Computed properties of Ag2ZnSnO4 (C2/m)

The starting structure is that of CuAlO2 (R-3m), with Cu replaced by Ag and Al replaced by equal parts of Zn and Sn in one ordered arrangement.

How was it computed?
PBE: plane-wave DFT (VASP), gave the structure
PBE0@PBE: hybrid DFT (GPAW), at the PBE geometry
MACE-MPA-0: machine-learned potential, relaxed for itself
HSE06: hybrid DFT (VASP), at the PBE geometry

Computing times, on virtual CPUs of a shared server
Method | k-points | One run
PBE (VASP) | 8×5×8 | not given
PBE0@PBE (GPAW) | 4×3×4 | 9.5 min on 4 CPUs
HSE06 (VASP) | 4×3×4 | not given
MACE-MPA-0 | n/a | under 1 s on 1 CPU
One run is the wall time to compute the 8-atom cell from scratch, at fixed geometry with those k-points, plus any analysis of its bands, orbitals and charges, which differs between methods.

The PBE0@PBE k-mesh misses a band edge, which was reached by a step of 0.10 eV along the PBE bands. The HSE06 k-mesh misses a band edge, which was reached by a step of 0.10 eV along the PBE bands.

Where are the atoms?
Monoclinic, C2/m (No. 12), with a = 12.800 Å, b = 3.209 Å, c = 5.547 Å, β = 98.5°
O 4i (0.0872, 0, 0.185), 4i (0.4201, 0, 0.299)
Zn 2c (0, 0, 1/2)
Ag 4i (0.2546, 0, 0.243)
Sn 2b (0, 1/2, 0)

Zn has 6 O at 2.13 to 2.21 Å; Sn has 6 O at 2.07 to 2.13 Å.

What does the calculation predict?
Property | Method and value
Band gap (eV) | PBE gives 0.20, PBE0@PBE gives 2.14, HSE06 gives 1.51
Formation energy (eV/atom) | PBE gives −1.027, MACE-MPA-0 gives −1.158
Volume per atom (Å³) | PBE gives 14.08, MACE-MPA-0 gives 14.21
Bulk modulus (GPa) | PBE gives 109, MACE-MPA-0 gives 106
Shear modulus (GPa) | PBE gives 32, MACE-MPA-0 gives 34
Debye temperature from elasticity (K) | PBE gives 300, MACE-MPA-0 gives 311
Highest TO phonon at Γ (cm⁻¹) | PBE gives 596, MACE-MPA-0 gives 580

What is known of its stability?
At 0 K, PBE finds no imaginary vibration at the zone centre.